Relaxed structures: HfTiZr2O8

One point defect at a time was put into HfTiZr2O8: Ti-on-Zr antisite; Hf-on-Zr antisite. The perfect cell has 48 atoms. Its lattice was held, and the atoms relaxed.

HfTiZr2O8 (I-42m), relaxed in r2SCAN+rVV10:
{"group": "I-42m", "cell": {"a": 5.022, "c": 10.393}, "sites": [["Hf", "2b", 0, 0, 0.5], ["O", "8i", 0.2071, 0.2071, 0.3442], ["O", "8i", 0.2232, 0.2232, 0.0918], ["Ti", "2a", 0, 0, 0], ["Zr", "4d", 0, 0.5, 0.25]]}

A neutral Ti-on-Zr antisite in HfTiZr2O8 (I-42m), 48-atom cell, relaxed in r2SCAN:
{"group": "I-4", "cell": {"a": 7.119, "c": 20.862}, "sites": [["Hf", "8g", 0.2463, 0.7488, 0.8746], ["O", "8g", 0.0229, 0.2302, 0.3284], ["O", "8g", 0.0261, 0.7421, 0.0798], ["O", "8g", 0.027, 0.2265, 0.8316], ["O", "8g", 0.0278, 0.7434, 0.581], ["O", "8g", 0.0409, 0.2711, 0.7069], ["O", "8g", 0.0427, 0.2568, 0.2029], ["O", "8g", 0.0437, 0.7526, 0.4532], ["O", "8g", 0.046, 0.7515, 0.9541], ["Ti", "2d", 0, 0.5, 0.75], ["Ti", "8g", 0.2477, 0.2517, 0.3742], ["Zr", "2a", 0, 0, 0], ["Zr", "2b", 0, 0, 0.5], ["Zr", "2c", 0, 0.5, 0.25], ["Zr", "4e", 0, 0, 0.2484], ["Zr", "4f", 0, 0.5, 0.0006]]}

A neutral Ti-on-Zr antisite in HfTiZr2O8 (I-42m), 48-atom cell, relaxed in PBEsol:
{"group": "I-4", "cell": {"a": 7.093, "c": 20.73}, "sites": [["Hf", "8g", 0.2465, 0.7485, 0.8745], ["O", "8g", 0.0231, 0.23, 0.3279], ["O", "8g", 0.0257, 0.7429, 0.0791], ["O", "8g", 0.0271, 0.2266, 0.831], ["O", "8g", 0.0277, 0.744, 0.5803], ["O", "8g", 0.0409, 0.2708, 0.7066], ["O", "8g", 0.0418, 0.257, 0.2023], ["O", "8g", 0.0427, 0.7524, 0.4527], ["O", "8g", 0.045, 0.7513, 0.9536], ["Ti", "2d", 0, 0.5, 0.75], ["Ti", "8g", 0.2477, 0.2521, 0.3743], ["Zr", "2a", 0, 0, 0], ["Zr", "2b", 0, 0, 0.5], ["Zr", "2c", 0, 0.5, 0.25], ["Zr", "4e", 0, 0, 0.2484], ["Zr", "4f", 0, 0.5, 0.0005]]}

A neutral Ti-on-Zr antisite in HfTiZr2O8 (I-42m), 48-atom cell, relaxed in r2SCAN+rVV10:
{"group": "I-4", "cell": {"a": 7.102, "c": 20.786}, "sites": [["Hf", "8g", 0.2464, 0.7486, 0.8746], ["O", "8g", 0.023, 0.2304, 0.3281], ["O", "8g", 0.026, 0.743, 0.0794], ["O", "8g", 0.027, 0.2274, 0.8311], ["O", "8g", 0.0278, 0.7441, 0.5806], ["O", "8g", 0.0405, 0.2709, 0.7066], ["O", "8g", 0.0416, 0.2568, 0.2024], ["O", "8g", 0.043, 0.7524, 0.4528], ["O", "8g", 0.0452, 0.7513, 0.9537], ["Ti", "2d", 0, 0.5, 0.75], ["Ti", "8g", 0.2478, 0.2519, 0.3742], ["Zr", "2a", 0, 0, 0], ["Zr", "2b", 0, 0, 0.5], ["Zr", "2c", 0, 0.5, 0.25], ["Zr", "4e", 0, 0, 0.2485], ["Zr", "4f", 0, 0.5, 0.0005]]}

A neutral Hf-on-Zr antisite in HfTiZr2O8 (I-42m), 48-atom cell, relaxed in r2SCAN:
{"group": "I-4", "cell": {"a": 7.119, "c": 20.862}, "sites": [["Hf", "2d", 0, 0.5, 0.75], ["Hf", "8g", 0.2497, 0.2502, 0.6251], ["O", "8g", 0.0265, 0.249, 0.3295], ["O", "8g", 0.0267, 0.2511, 0.8294], ["O", "8g", 0.0269, 0.7502, 0.5796], ["O", "8g", 0.0269, 0.7501, 0.0796], ["O", "8g", 0.0432, 0.25, 0.2033], ["O", "8g", 0.0436, 0.2512, 0.7037], ["O", "8g", 0.0437, 0.75, 0.9533], ["O", "8g", 0.044, 0.7499, 0.4534], ["Ti", "8g", 0.2499, 0.25, 0.8749], ["Zr", "2a", 0, 0, 0], ["Zr", "2b", 0, 0, 0.5], ["Zr", "2c", 0, 0.5, 0.25], ["Zr", "4e", 0, 0, 0.2502], ["Zr", "4f", 0, 0.5, 0]]}

A neutral Hf-on-Zr antisite in HfTiZr2O8 (I-42m), 48-atom cell, relaxed in PBEsol:
{"group": "I-4", "cell": {"a": 7.093, "c": 20.73}, "sites": [["Hf", "2d", 0, 0.5, 0.75], ["Hf", "8g", 0.2498, 0.2501, 0.6251], ["O", "8g", 0.0265, 0.2493, 0.3288], ["O", "8g", 0.0267, 0.2511, 0.8287], ["O", "8g", 0.0268, 0.7503, 0.5789], ["O", "8g", 0.0268, 0.7501, 0.0789], ["O", "8g", 0.0424, 0.2499, 0.2028], ["O", "8g", 0.0428, 0.2509, 0.7031], ["O", "8g", 0.0428, 0.7499, 0.9528], ["O", "8g", 0.043, 0.7499, 0.4529], ["Ti", "8g", 0.2499, 0.2501, 0.8749], ["Zr", "2a", 0, 0, 0], ["Zr", "2b", 0, 0, 0.5], ["Zr", "2c", 0, 0.5, 0.25], ["Zr", "4e", 0, 0, 0.2502], ["Zr", "4f", 0, 0.5, 0]]}

A neutral Hf-on-Zr antisite in HfTiZr2O8 (I-42m), 48-atom cell, relaxed in r2SCAN+rVV10:
{"group": "I-4", "cell": {"a": 7.102, "c": 20.786}, "sites": [["Hf", "2d", 0, 0.5, 0.75], ["Hf", "8g", 0.2497, 0.2502, 0.6251], ["O", "8g", 0.0265, 0.249, 0.3291], ["O", "8g", 0.0267, 0.2512, 0.829], ["O", "8g", 0.0269, 0.7502, 0.5792], ["O", "8g", 0.0269, 0.7501, 0.0792], ["O", "8g", 0.0424, 0.25, 0.2029], ["O", "8g", 0.0429, 0.2512, 0.7033], ["O", "8g", 0.0429, 0.75, 0.9529], ["O", "8g", 0.0432, 0.7499, 0.453], ["Ti", "8g", 0.2498, 0.25, 0.8749], ["Zr", "2a", 0, 0, 0], ["Zr", "2b", 0, 0, 0.5], ["Zr", "2c", 0, 0.5, 0.25], ["Zr", "4e", 0, 0, 0.2502], ["Zr", "4f", 0, 0.5, 0]]}
